Relaxed structures: MnAl2

Films of MnAl2 with (010) faces were cut to different thicknesses. Each has the bulk's composition, and bare surfaces. Indices refer to the conventional cell of the ordered crystal (Fddd). The in-plane lattice was held at the bulk's, and all atoms relaxed.

MnAl2 (Fddd), spin-polarized, relaxed in PBEsol:
{"group": "Fddd", "origin": 2, "cell": {"a": 4.681, "b": 7.855, "c": 8.557}, "sites": [["Al", "16f", 0.125, 0.2983, 0.125], ["Mn", "8b", 0.125, 0.125, 0.625]]}

The (010) surface of MnAl2 (Fddd), 3.9 Å film, spin-polarized, relaxed in PBEsol:
6
Lattice="4.8767 -0.0003 0 -2.2461 4.1066 0 0 0 16.1694" pbc="T T F"
Al 0 0 6.403
Mn 2.438 0 7.291
Al -1.123 2.053 7.874
Al 1.315 2.053 8.295
Mn 0 0 8.878
Al 2.438 0 9.766

The (010) surface of MnAl2 (Fddd), 3.9 Å film, spin-polarized, relaxed in r2SCAN (doubtful):
6
Lattice="5.0139 0.0102 0 -2.3004 4.206 0 0 0 16.1694" pbc="T T F"
Al 0 0 6.638
Mn 2.507 0.005 6.759
Al 1.357 2.108 8.035
Al -1.15 2.103 8.134
Mn 0 0 9.41
Al 2.507 0.005 9.531

The (010) surface of MnAl2 (Fddd), 5.9 Å film, spin-polarized, relaxed in PBEsol:
9
Lattice="4.8767 -0.0003 0 -2.2461 4.1066 0 0 0 18.1331" pbc="T T F"
Al 0 0 6.505
Mn 2.438 0 7.294
Al -1.123 2.053 7.663
Al 1.315 2.053 8.277
Mn 0 0 9.067
Al 2.438 0 9.856
Al -1.123 2.053 10.47
Mn 1.315 2.053 10.839
Al 0 0 11.628

The (010) surface of MnAl2 (Fddd), 5.9 Å film, spin-polarized, relaxed in r2SCAN (doubtful):
9
Lattice="5.0139 0.0102 0 -2.3004 4.206 0 0 0 18.1331" pbc="T T F"
Al 0 0 6.475
Mn 2.507 0.005 7.136
Al -1.15 2.103 7.7
Al 1.357 2.108 8.299
Mn 0 0 9.067
Al 2.507 0.005 9.834
Al -1.15 2.103 10.433
Mn 1.357 2.108 10.997
Al 0 0 11.658

The (010) surface of MnAl2 (Fddd), 7.9 Å film, spin-polarized, relaxed in PBEsol:
12
Lattice="4.8767 -0.0003 0 -2.2461 4.1066 0 0 0 20.0968" pbc="T T F"
Al 0 0 6.5
Mn 2.438 0 7.201
Al -1.123 2.053 7.661
Al 1.315 2.053 8.373
Mn 0 0 9.091
Al 2.438 0 9.721
Al -1.123 2.053 10.376
Mn 1.315 2.053 11.005
Al 0 0 11.723
Al 2.438 0 12.436
Mn -1.123 2.053 12.896
Al 1.315 2.053 13.597

The (010) surface of MnAl2 (Fddd), 7.9 Å film, spin-polarized, relaxed in r2SCAN (doubtful):
12
Lattice="5.0139 0.0102 0 -2.3004 4.206 0 0 0 20.0968" pbc="T T F"
Al 0 0 6.462
Mn 2.507 0.005 7.054
Al -1.15 2.103 7.646
Al 1.357 2.108 8.276
Mn 0 0 9.135
Al 2.507 0.005 9.695
Al -1.15 2.103 10.401
Mn 1.357 2.108 10.962
Al 0 0 11.821
Al 2.507 0.005 12.45
Mn -1.15 2.103 13.043
Al 1.357 2.108 13.635

The (010) surface of MnAl2 (Fddd), 9.8 Å film, spin-polarized, relaxed in PBEsol:
15
Lattice="4.8767 -0.0003 0 -2.2461 4.1066 0 0 0 22.0605" pbc="T T F"
Al 0 0 6.486
Mn 2.438 0 7.217
Al -1.123 2.053 7.679
Al 1.315 2.053 8.397
Mn 0 0 9.048
Al 2.438 0 9.717
Al -1.123 2.053 10.431
Mn 1.315 2.053 11.03
Al 0 0 11.629
Al 2.438 0 12.343
Mn -1.123 2.053 13.013
Al 1.315 2.053 13.663
Al 0 0 14.381
Mn 2.438 0 14.843
Al -1.123 2.053 15.575

The (010) surface of MnAl2 (Fddd), 9.8 Å film, spin-polarized, relaxed in r2SCAN (doubtful):
15
Lattice="5.0139 0.0102 0 -2.3004 4.206 0 0 0 22.0605" pbc="T T F"
Al 0 0 6.45
Mn 2.507 0.005 7.042
Al -1.15 2.103 7.632
Al 1.357 2.108 8.307
Mn 0 0 9.082
Al 2.507 0.005 9.667
Al -1.15 2.103 10.38
Mn 1.357 2.108 11.03
Al 0 0 11.68
Al 2.507 0.005 12.394
Mn -1.15 2.103 12.979
Al 1.357 2.108 13.754
Al 0 0 14.428
Mn 2.507 0.005 15.018
Al -1.15 2.103 15.611
